Relaxed structures from a DFT study of 2H-WS2 (P63/mmc) with Ta on 2% of the W sites (3.7×10²⁰ cm⁻³); bulk layered crystal, periodic array of neutral dopants, at the undoped r2SCAN+rVV10 lattice

They can include metastable forms, forms that only their symmetry keeps from distorting, and reference structures, such as a clean host or a free molecule. Many lattices were held, and may come from another functional.

A doped cell (100 S, 1 Ta and 49 W atoms), relaxed in r2SCAN+rVV10 on the undoped crystal's lattice:
150
Lattice="0 0 12.4942 7.9262 13.7286 0 -7.9262 13.7286 0" pbc="T T T"
S -1.615 22.864 1.546
S 1.615 22.864 1.546
S 0 25.661 1.546
S 0 3.663 1.558
S -1.583 6.405 1.558
S 1.583 6.405 1.558
S -3.161 9.15 1.558
S 0 9.15 1.558
S 3.161 9.15 1.558
S -4.754 11.899 1.562
S -1.584 11.898 1.559
S 1.584 11.898 1.559
S 4.754 11.899 1.562
S -3.17 14.645 1.559
S 0 14.644 1.559
S 3.17 14.645 1.559
S -6.338 14.653 1.558
S 6.338 14.653 1.558
S -4.758 17.391 1.558
S -1.586 17.389 1.559
S 1.586 17.389 1.559
S 4.758 17.391 1.558
S -3.177 20.128 1.558
S 0 20.134 1.562
S 3.177 20.128 1.558
W 0 1.835 3.124
W -1.584 4.577 3.124
W 1.584 4.577 3.124
W -3.166 7.319 3.124
W 0 7.32 3.124
W 3.166 7.319 3.124
W -4.741 10.065 3.124
W -1.581 10.065 3.124
W 1.581 10.065 3.124
W 4.741 10.065 3.124
W -6.336 12.828 3.124
W -3.17 12.813 3.124
W 0 12.813 3.124
W 3.17 12.813 3.124
W 6.336 12.828 3.124
W -4.755 15.564 3.124
W -1.586 15.559 3.124
W 1.586 15.559 3.124
W 4.755 15.564 3.124
W -3.175 18.302 3.124
W 0 18.305 3.124
W 3.175 18.302 3.124
W -1.595 21.039 3.124
W 1.595 21.039 3.124
Ta 0 23.796 3.124
S 0 3.663 4.689
S -1.583 6.405 4.689
S 1.583 6.405 4.689
S -3.161 9.15 4.689
S 0 9.15 4.689
S 3.161 9.15 4.689
S -4.754 11.899 4.685
S -1.584 11.898 4.688
S 1.584 11.898 4.688
S 4.754 11.899 4.685
S -3.17 14.645 4.688
S 0 14.644 4.688
S 3.17 14.645 4.688
S -6.338 14.653 4.689
S 6.338 14.653 4.689
S -4.758 17.391 4.689
S -1.586 17.389 4.688
S 1.586 17.389 4.688
S 4.758 17.391 4.689
S -3.177 20.128 4.689
S 0 20.134 4.685
S 3.177 20.128 4.689
S -1.615 22.864 4.701
S 1.615 22.864 4.701
S 0 25.661 4.701
S 0 1.83 7.805
S -1.585 4.576 7.806
S 1.585 4.576 7.806
S -3.171 7.322 7.805
S 0 7.322 7.806
S 3.171 7.322 7.805
S -4.756 10.068 7.805
S -1.585 10.068 7.805
S 1.585 10.068 7.805
S 4.756 10.068 7.805
S -6.341 12.813 7.805
S -3.171 12.813 7.805
S 0 12.813 7.805
S 3.171 12.813 7.805
S 6.341 12.813 7.805
S -4.756 15.559 7.805
S -1.585 15.559 7.805
S 1.585 15.559 7.805
S 4.756 15.559 7.805
S -3.17 18.305 7.805
S 0 18.305 7.805
S 3.17 18.305 7.805
S -1.585 21.051 7.805
S 1.585 21.051 7.805
S 0 23.796 7.804
W 0 3.661 9.371
W -1.585 6.407 9.371
W 1.585 6.407 9.371
W -3.171 9.153 9.371
W 0 9.153 9.371
W 3.171 9.153 9.371
W -4.756 11.898 9.371
W -1.585 11.898 9.371
W 1.585 11.898 9.371
W 4.756 11.898 9.371
W -6.341 14.643 9.371
W -3.17 14.644 9.371
W 0 14.644 9.371
W 3.17 14.644 9.371
W 6.341 14.643 9.371
W -4.755 17.389 9.371
W -1.585 17.39 9.371
W 1.585 17.39 9.371
W 4.755 17.389 9.371
W -3.17 20.136 9.371
W 0 20.135 9.371
W 3.17 20.136 9.371
W -1.585 22.881 9.371
W 1.585 22.881 9.371
W 0 25.627 9.371
S 0 1.83 10.936
S -1.585 4.576 10.936
S 1.585 4.576 10.936
S -3.171 7.322 10.936
S 0 7.322 10.936
S 3.171 7.322 10.936
S -4.756 10.068 10.936
S -1.585 10.068 10.936
S 1.585 10.068 10.936
S 4.756 10.068 10.936
S -6.341 12.813 10.936
S -3.171 12.813 10.936
S 0 12.813 10.936
S 3.171 12.813 10.936
S 6.341 12.813 10.936
S -4.756 15.559 10.936
S -1.585 15.559 10.936
S 1.585 15.559 10.936
S 4.756 15.559 10.936
S -3.17 18.305 10.936
S 0 18.305 10.936
S 3.17 18.305 10.936
S -1.585 21.051 10.936
S 1.585 21.051 10.936
S 0 23.796 10.937
